Relaxed structures: HgSnS

Films of HgSnS with (010) faces were cut to different thicknesses. Each has the bulk's composition, and bare surfaces. Indices refer to the conventional cell of the ordered crystal (P21/m). The in-plane lattice was held at the bulk's, and all atoms relaxed.

The (010) surface of HgSnS (P21/m), 6.0 Å film, relaxed in PBEsol:
9
Lattice="6.8342 0.0003 0 -2.5416 5.7608 0 0 0 16.971" pbc="T T F"
Hg -0.622 5.722 6.162
Sn 4.828 1.424 6.463
S 3.504 3.242 7.532
S 0.141 2.163 7.664
Hg 1.634 5.38 8.711
Sn -1.309 4.116 8.801
Sn 0.044 1.007 9.936
Hg 2.715 1.981 10.219
S 5.181 2.688 10.873

The (010) surface of HgSnS (P21/m), 9.9 Å film, relaxed in PBEsol:
15
Lattice="6.8342 0.0003 0 -2.5416 5.7608 0 0 0 20.9378" pbc="T T F"
S 4.115 2.948 6.517
Sn 6.082 1.404 6.584
Hg 2.279 0.813 6.962
Hg 1.968 5.247 8.256
S 0.303 2.767 8.526
Sn -1.898 4.309 8.501
Hg 2.575 0.183 10.468
Sn 6.121 1.311 10.468
S 3.973 2.774 10.468
S 0.303 2.767 12.41
Sn -1.898 4.309 12.435
Hg 1.968 5.247 12.68
Hg 2.281 0.816 13.975
Sn 6.081 1.404 14.352
S 4.114 2.947 14.418

The (010) surface of HgSnS (P21/m), 11.9 Å film, relaxed in PBEsol:
18
Lattice="6.8342 0.0003 0 -2.5416 5.7608 0 0 0 22.9187" pbc="T T F"
S 4.156 2.965 6.447
Sn 6.119 1.423 6.625
Hg 2.311 0.902 6.941
Hg 1.954 5.308 8.298
Sn -1.893 4.379 8.418
S 0.301 2.843 8.564
Hg 2.46 0.408 10.364
Sn 6.142 1.382 10.529
S 4.006 2.904 10.468
Sn -1.849 4.379 12.39
S 0.287 2.857 12.45
Hg 1.832 5.353 12.555
S 3.992 2.918 14.355
Sn 6.185 1.383 14.501
Hg 2.339 0.453 14.621
Hg 1.982 4.859 15.978
Sn -1.827 4.338 16.294
S 0.137 2.796 16.472
